Relaxed structures: In6SbAs4P

One point defect at a time was put into In6SbAs4P: Sb-on-In antisite (site 4 of 4); Sb interstitial. The perfect cell has 36 atoms. Its lattice was held, and the atoms relaxed.

A neutral Sb-on-In antisite (site 4 of 4) in In6SbAs4P (Cm), 36-atom cell, spin-polarized, relaxed in PBEsol:
36
Lattice="-0.0008 7.4778 -7.1085 6.4763 3.7382 7.1085 6.4764 -3.7392 -7.1081" pbc="T T T"
In 8.577 5.026 -10.829
In 6.461 1.217 -10.668
In 4.359 5.023 -10.633
As 6.491 1.238 -8.017
As 4.329 4.966 -7.991
Sb 8.624 5.023 -8.02
In 8.637 2.402 -7.083
In 4.428 2.524 -7.075
In 2.165 6.096 -7.074
In 10.925 6.272 -7.078
In 6.41 -1.156 -6.984
In 6.36 6.273 -6.992
P 6.431 -1.237 -4.436
As 8.633 2.434 -4.443
As 4.337 2.542 -4.446
As 2.154 6.209 -4.435
P 6.456 6.262 -4.433
As 10.805 6.266 -4.438
In 2.101 1.359 -3.657
In 8.58 4.992 -3.744
In 6.44 1.18 -3.603
In 10.872 1.262 -3.606
In 4.371 5.043 -3.558
In 6.476 8.669 -3.526
As 6.343 1.184 -0.968
As 10.956 1.215 -0.972
Sb 2.143 1.247 -0.867
As 4.325 5.013 -0.908
Sb 8.62 4.965 -0.924
As 6.496 8.669 -0.884
Sb 8.642 2.252 0.044
In 4.39 2.585 0.035
In 6.373 6.262 0.118
As 4.353 2.496 2.666
P 6.445 6.282 2.665
As 8.629 2.531 2.825

A neutral Sb interstitial in In6SbAs4P (Cm), 36-atom cell, relaxed in PBEsol:
37
Lattice="-0.0008 7.4778 -7.1085 6.4763 3.7382 7.1085 6.4764 -3.7392 -7.1081" pbc="T T T"
In 8.619 5.076 -10.845
In 4.484 4.899 -10.661
In 6.534 1.215 -10.64
As 4.269 5.05 -8.057
As 6.451 1.297 -7.998
Sb 8.603 5.033 -8.035
In 8.607 2.43 -7.056
In 4.385 2.633 -7.092
In 2.115 6.169 -7.111
In 10.892 6.29 -7.09
In 6.25 -1.103 -7.012
In 6.337 6.269 -7.005
Sb 3.385 -0.193 -5.275
P 6.471 -1.212 -4.474
As 10.899 6.163 -4.456
As 2.163 6.269 -4.47
P 6.432 6.308 -4.462
As 8.615 2.496 -4.426
As 4.364 2.771 -4.445
In 6.386 1.241 -3.691
In 10.865 1.309 -3.669
In 8.573 5.071 -3.738
In 2.078 1.577 -3.648
In 6.443 8.74 -3.582
In 4.38 5.202 -3.53
As 6.223 1.137 -1.064
As 10.864 1.201 -1.05
Sb 2.044 1.325 -0.892
Sb 8.6 4.947 -0.892
As 4.302 5.078 -0.901
As 6.47 8.727 -0.947
In 8.51 2.127 -0.464
In 4.348 2.623 -0.035
In 6.38 6.323 0.069
As 8.638 1.193 2.122
As 4.359 2.559 2.589
P 6.418 6.348 2.611
